YScAuGa (P-42m)

YScAuGa was derived from LuScAuGa (F-43m; itself made from Sc2AuAg by substitution) by replacing Lu by Y, then rearranging the Ga and Au atoms into a pattern of space group P-42m.

PBEsol: plane-wave DFT (VASP), gave the structure
PET-OMAD-S: machine-learned potential, relaxed for itself

Computing times, on virtual CPUs of a shared server
Method | k-points | One run
PBEsol (VASP) | 4×4×4 | 3 min on 4 CPUs
PET-OMAD-S | n/a | under 1 s on 1 CPU
One run is the wall time to compute the 16-atom cell from scratch, at fixed geometry with those k-points, plus any analysis of its bands, orbitals and charges, which differs between methods.

A machine-learned potential finds that this structure, once disturbed, distorts and gains at least 8 meV per atom. The density of states is a broadened average over interpolated bands, and can be 20% or more from the value at the Fermi level itself.

data_YScAuGa
_symmetry_space_group_name_H-M 'P-42m'
_symmetry_Int_Tables_number 111
_cell_length_a 6.874
_cell_length_b 6.874
_cell_length_c 6.967
_cell_angle_alpha 90
_cell_angle_beta 90
_cell_angle_gamma 90
loop_
_atom_site_label
_atom_site_fract_x
_atom_site_fract_y
_atom_site_fract_z
Sc1 0.251 0.251 0.7452
Ga1 0.5 0.5 0.5
Ga2 0 0.5 0
Au1 0 0 0.5
Y1 0.2496 0.2496 0.2475
Ga3 0 0 0
Au2 0 0.5 0.5
Au3 0.5 0.5 0

At 0 K, PET-OMAD-S finds a vibration that is very soft or unstable. In PBEsol another ordering, of space group P-43m, lies 7 meV/atom lower.

Property | PBEsol | PET-OMAD-S
Formation energy (eV/atom) | −0.713 | −0.717
Volume per atom (Å³) | 20.57 | 20.47
Density of states within 0.4 eV of E_F (states/eV per atom) | 0.78 | n/a

It has no band gap in PBEsol, and the states at the Fermi level are mainly Sc d and Y d.